Relaxed structures: Sn5S6

In Sn5S6, every Sn atom was replaced by Si, Ge or Pb. Each began in the structure of Sn5S6, and the atoms and the lattice relaxed within its symmetry.

Sn5S6 (C2/m), relaxed in PBEsol (VASP):
{"group": "C2/m", "cell": {"a": 6.861, "b": 11.809, "c": 6.864, "beta": 108.66}, "sites": [["S", "4i", 0.2357, 0, 0.7367], ["S", "8j", 0.2395, 0.1727, 0.242], ["Sn", "2a", 0, 0, 0], ["Sn", "4g", 0, 0.3357, 0], ["Sn", "4h", 0, 0.1647, 0.5]]}

Sn5S6 (C2/m), relaxed in r2SCAN (VASP):
{"group": "C2/m", "cell": {"a": 6.967, "b": 11.881, "c": 6.949, "beta": 108.11}, "sites": [["S", "4i", 0.2254, 0, 0.7305], ["S", "8j", 0.2331, 0.1725, 0.2367], ["Sn", "2a", 0, 0, 0], ["Sn", "4g", 0, 0.3337, 0], ["Sn", "4h", 0, 0.1629, 0.5]]}

Si5S6 (C2/m), relaxed in PBEsol (VASP):
{"group": "C2/m", "cell": {"a": 6.092, "b": 10.555, "c": 6.127, "beta": 109.15}, "sites": [["S", "4i", 0.2377, 0, 0.7491], ["S", "8j", 0.2421, 0.1708, 0.2439], ["Si", "2a", 0, 0, 0], ["Si", "4g", 0, 0.3287, 0], ["Si", "4h", 0, 0.1614, 0.5]]}

Pb5S6 (C2/m), relaxed in r2SCAN (VASP):
{"group": "C2/m", "cell": {"a": 7.151, "b": 12.345, "c": 7.139, "beta": 109.01}, "sites": [["Pb", "2a", 0, 0, 0], ["Pb", "4g", 0, 0.337, 0], ["Pb", "4h", 0, 0.166, 0.5], ["S", "4i", 0.2364, 0, 0.7394], ["S", "8j", 0.2386, 0.1733, 0.2405]]}

Pb5S6 (C2/m), held on the lattice of Sn5S6, relaxed in PBEsol (VASP):
{"group": "C2/m", "cell": {"a": 6.851, "b": 11.8, "c": 6.884, "beta": 108.55}, "sites": [["Pb", "2a", 0, 0, 0], ["Pb", "4g", 0, 0.3354, 0], ["Pb", "4h", 0, 0.1662, 0.5], ["S", "4i", 0.2488, 0.5, 0.2619], ["S", "8j", 0.2495, 0.3332, 0.7485]]}
